Relaxed structures: Zn4S3Se

The amount of Cl in Zn4S3Se was varied, by putting it in place of one S atom (site 3 of 3) in cells of 32 and 16 atoms. In each cell the atoms and the lattice relaxed.

Zn4S3Se (Pm), relaxed in PBEsol (GPAW):
{"group": "Pm", "cell": {"a": 6.286, "b": 3.828, "c": 6.633, "beta": 90.02}, "sites": [["S", "1a", 0.3762, 0, 0.1683], ["S", "1a", 0.8756, 0, 0.8369], ["S", "1b", 0.8774, 0.5, 0.3297], ["Se", "1b", 0.373, 0.5, 0.6649], ["Zn", "1a", 0.005, 0, 0.1671], ["Zn", "1a", 0.5073, 0, 0.8438], ["Zn", "1b", 0.5074, 0.5, 0.3231], ["Zn", "1b", 0.9862, 0.5, 0.6662]]}

Zn4S3Se (Pm), relaxed in LDA (SIESTA):
{"group": "Pm", "cell": {"a": 6.21, "b": 3.789, "c": 6.566, "beta": 90.01}, "sites": [["S", "1a", 0.3762, 0, 0.1692], ["S", "1a", 0.876, 0, 0.8372], ["S", "1b", 0.8783, 0.5, 0.3292], ["Se", "1b", 0.3727, 0.5, 0.6644], ["Zn", "1a", 0.005, 0, 0.1669], ["Zn", "1a", 0.5078, 0, 0.8461], ["Zn", "1b", 0.5085, 0.5, 0.3211], ["Zn", "1b", 0.9835, 0.5, 0.6659]]}

Cl substituting for S (site 3 of 3) in Zn4S3Se (Pm), 8.33% Cl, relaxed in PBEsol (GPAW):
32
Lattice="-6.3102 0 -6.6992 6.3078 0 -6.6969 6.309 -7.7276 0.0012" pbc="T T T"
S 2.379 -3.865 -12.266
Zn 0.078 0 -12.088
Zn 3.202 -5.786 -11.232
S 5.537 -5.778 -11.174
Zn 3.205 -1.938 -11.243
Se 8.66 -5.77 -8.957
Se 2.351 -1.958 -8.958
Se 2.371 -5.802 -8.939
Zn 6.197 -5.792 -8.917
Zn -0.112 -1.936 -8.918
S -0.793 -3.863 -7.774
S 5.516 -3.864 -7.773
S -0.78 0 -7.787
Zn 2.999 0 -7.757
Zn 3.194 -3.869 -7.732
Zn -3.103 0 -7.738
Zn 0.04 -3.869 -5.586
S 2.38 -3.862 -5.568
Zn 6.349 -3.858 -5.585
S -3.917 0 -5.568
Zn 0.034 0 -5.587
S 2.386 0 -5.553
Zn 3.206 -5.789 -4.545
S 5.539 -5.795 -4.521
S -0.77 -1.932 -4.523
Zn 3.203 -1.941 -4.533
S 5.538 -1.949 -4.476
Zn 6.265 -5.647 -2.332
Zn -0.044 -2.081 -2.333
Se 2.372 -1.926 -2.24
Cl -0.805 0 -1.086
Zn 3.196 -3.859 -1.034

Cl substituting for S (site 3 of 3) in Zn4S3Se (Pm), 8.33% Cl, relaxed in LDA (SIESTA):
32
Lattice="-6.2189 0 -6.6408 6.2114 0 -6.6338 6.2151 -7.6486 0.0035" pbc="T T T"
S 2.335 -3.828 -12.15
Zn 0.051 0 -11.985
Zn 3.152 -1.916 -11.165
Zn 3.152 -5.723 -11.134
S 5.455 -5.708 -11.069
Se 2.328 -5.75 -8.856
Se 8.54 -5.71 -8.88
Se 2.325 -1.939 -8.884
Zn 6.091 -5.723 -8.835
Zn -0.124 -1.925 -8.839
S -0.78 -3.825 -7.696
S 5.435 -3.823 -7.692
Zn -3.042 0 -7.653
S -0.75 0 -7.724
Zn 2.976 0 -7.675
Zn 3.142 -3.836 -7.648
Zn 0.028 -3.819 -5.531
S 2.339 -3.821 -5.512
Zn 6.243 -3.83 -5.528
S -3.869 0 -5.524
Zn 0.044 0 -5.547
S 2.365 0 -5.497
Zn 3.155 -5.733 -4.527
S 5.458 -5.749 -4.485
S -0.757 -1.899 -4.489
Zn 3.156 -1.926 -4.496
S 5.459 -1.94 -4.431
Zn 6.135 -5.611 -2.301
Zn -0.08 -2.038 -2.305
Se 2.332 -1.899 -2.219
Cl -0.78 0 -1.064
Zn 3.145 -3.813 -1.01

Cl substituting for S (site 3 of 3) in Zn4S3Se (Pm), 16.7% Cl, relaxed in PBEsol (GPAW):
16
Lattice="-6.3248 3.8771 -0.0029 6.3248 3.8771 0.0029 -0.003 -3.8771 -6.7412" pbc="T T T"
S -3.94 0 -5.593
Zn 0.049 0 -5.617
S 2.396 0 -5.59
Zn 0.074 3.877 -5.429
Zn -3.121 1.933 -4.57
Zn 3.204 1.944 -4.567
S -0.784 -1.92 -4.54
S -0.784 1.92 -4.54
Zn -0.044 2.094 -2.352
Zn -0.044 5.66 -2.352
Se 2.374 1.915 -2.267
Se -3.951 1.962 -2.27
Cl -0.797 0 -1.088
S -0.789 3.877 -1.077
Zn 3.036 3.877 -1.056
Zn -3.125 3.877 -1.024

Cl substituting for S (site 3 of 3) in Zn4S3Se (Pm), 16.7% Cl, relaxed in r2SCAN (VASP):
16
Lattice="-6.364 3.906 -0.0034 6.364 3.906 0.0034 -0.0035 -3.906 -6.7891" pbc="T T T"
Zn 0.051 0 -5.665
S -3.967 0 -5.634
S 2.412 0 -5.628
Zn 0.074 3.906 -5.45
S -0.789 -1.933 -4.573
Zn -3.143 1.947 -4.601
S -0.789 1.933 -4.573
Zn 3.221 1.959 -4.597
Zn -0.04 2.121 -2.378
Zn -0.04 5.691 -2.378
Se 2.389 1.938 -2.279
Se -3.975 1.968 -2.283
Cl -0.8 0 -1.091
S -0.798 3.906 -1.093
Zn 3.059 3.906 -1.055
Zn -3.157 3.906 -1.038

Cl substituting for S (site 3 of 3) in Zn4S3Se (Pm), 16.7% Cl, relaxed in LDA (SIESTA):
16
Lattice="-6.1954 3.8563 -0.0067 6.1954 3.8563 0.0067 -0.007 -3.8563 -6.6802" pbc="T T T"
Zn 0.036 0 -5.58
S -3.843 0 -5.55
S 2.356 0 -5.533
Zn 0.058 3.856 -5.401
S -0.744 -1.908 -4.503
Zn -3.049 1.922 -4.549
S -0.744 1.908 -4.503
Zn 3.147 1.934 -4.542
Se -3.87 1.949 -2.26
Se 2.325 1.908 -2.253
Zn -0.11 2.01 -2.296
Zn -0.11 5.703 -2.296
S -0.754 3.856 -1.086
Cl -0.779 0 -1.035
Zn -3.054 3.856 -1.023
Zn 2.982 3.856 -1.038
